Crystal record: HfCuSn (P-6m2)

The starting structure is a calculated one from the Alexandria database (agm002335162).

How was it computed?
Our DFT code relaxed the cell in r2SCAN, with our DFT code's soft PAW datasets, plane waves to 500 eV, Gaussian smearing of 0.1 eV. A copy was also relaxed with the hybrid HSE06 (our DFT code).

Computing times, on virtual CPUs of a shared AMD EPYC server
Method | k-points | One run
r2SCAN (our DFT code) | 10×10×6 | 65 s on 1 CPU
r2SCAN-L (VASP) | 10×10×6 | not given
r2SCAN+rVV10+SOC (our DFT code) | 10×10×6 | 71 s on 2 CPUs
HSE06 (our DFT code) | 8×8×5 | 40 s on 6 CPUs
One run is the wall time to compute the 6-atom cell from scratch, at fixed geometry with those k-points, plus any analysis of its bands, orbitals and charges, which differs between methods.

The plasma energy is the unscreened one, from the bands' slopes on the Fermi surface, which was sampled on a fine grid of its own, and not on the k-mesh. It is not the plasmon's energy, which is shifted by transitions between bands. Among metals that have been measured, Drude fits to optical data mostly come within 10% of such values for simple and noble metals. They are up to about 40% lower for transition metals and their compounds, and lower still for strongly correlated ones. The mean over directions is a root mean square. Spin-orbit coupling can matter with Hf: in tests on metals with 5d elements, it lowered the plasma energy by 5% typically and 17% at most. The resistivity is only the part that phonons cause in a perfect, ordered crystal, by the Boltzmann equation with harmonic phonons and no thermal expansion. In tests, half of 74 compounds measured 1.1 to 2 times r2SCAN's value, or 1.2 to 2.1 times PBEsol's, in part from their defects. A quarter measured more, carbides often several times as much, and a few about a third less than was computed. Spin-orbit coupling is left out, and can matter with Hf: in tests with Ta, W, Re, Ir and Pt, leaving it out put the resistivity 4 to 36% low. The mean over directions is the inverse of the mean conductivity, and is near a polycrystal's value. HSE06 tends to make a metal's bands too wide and its moments too large, so a GGA is often nearer to measurement.

Where are the atoms?
The crystal is hexagonal (P-6m2). Its primitive cell in POSCAR format:
HfCuSn
1.0
4.409 0 0
-2.2045 3.8183 0
0 0 6.5466
Cu Sn Hf
2 2 2
Direct
0.3333 0.6667 0.1982
0.3333 0.6667 0.8018
0.6667 0.3333 0.2586
0.6667 0.3333 0.7414
0 0 0
0 0 0.5

What does the calculation predict?
Property | Method and value
Formation energy (eV/atom) | r2SCAN gives −0.242, HSE06 gives −0.278
Volume per atom (Å³) | r2SCAN gives 18.37, HSE06 gives 18.53
Resistivity from phonons at 300 K (mean over directions), in μΩ cm | r2SCAN gives 84.3
Drude plasma energy (mean over directions), in eV | r2SCAN gives 2.20

It has no band gap in r2SCAN. It has none in HSE06 either.

What has been measured?
A sample of this composition has been made, with a cell that fits P63mc (Romaka et al., 2024).

What is known of its stability?
At 0 K, r2SCAN finds no imaginary vibration in a supercell of 192 atoms.